Trigonal K2NaNb3O9 from first principles

This crystal was derived from KNbO3 (R3m) by replacing 33.3% of the K by Na in an ordered pattern.

How was it computed?
The geometry is from PBE (VASP, 520 eV cutoff) under symmetry constraints. Single-point runs followed with the hybrid PBE0@PBE (GPAW). Values from the machine-learned potential MACE-MPA-0 follow a separate relaxation.

Computing times, on virtual CPUs of a shared server
Method | k-points | One run
PBE (VASP) | 5×5×3 | not given
PBE0@PBE (GPAW) | 3×3×2 | 4.7 min on 4 CPUs
MACE-MPA-0 | n/a | under 1 s on 1 CPU
One run is the wall time to compute the 15-atom cell from scratch, at fixed geometry with those k-points, plus any analysis of its bands, orbitals and charges, which differs between methods.

Where are the atoms?
data_K2NaNb3O9
_symmetry_space_group_name_H-M 'P3m1'
_symmetry_Int_Tables_number 156
_cell_length_a 5.699
_cell_length_b 5.699
_cell_length_c 7.022
_cell_angle_alpha 90
_cell_angle_beta 90
_cell_angle_gamma 120
loop_
_atom_site_label
_atom_site_fract_x
_atom_site_fract_y
_atom_site_fract_z
O1 0.1656 0.3312 0.6349
O2 0.3329 0.1665 0.2974
O3 0.0021 0.501 0.9679
Na1 0 0 0.0153
K1 0.6667 0.3333 0.6521
K2 0.3333 0.6667 0.3181
Nb1 0 0 0.5001
Nb2 0.6667 0.3333 0.1624
Nb3 0.3333 0.6667 0.8319

Na has 3 O at 2.57 Å; Nb has 6 O at 1.89 to 2.17 Å.

What is known of its stability?
At 0 K, MACE-MPA-0 finds it unstable against strain.

What does the calculation predict?
Property | Method and value
Band gap (eV) | PBE gives 2.42, PBE0@PBE gives 4.93
Formation energy (eV/atom) | PBE gives −2.551, MACE-MPA-0 gives −2.589
Volume per atom (Å³) | PBE gives 13.17, MACE-MPA-0 gives 13.52
Harmonic-mean electron mass (m_e) | PBE gives 0.865

In PBE the gap is indirect; the valence edge is mainly O p; the conduction edge is mainly Nb d. mBJ in the program VASP has no result, as it failed a test of convergence.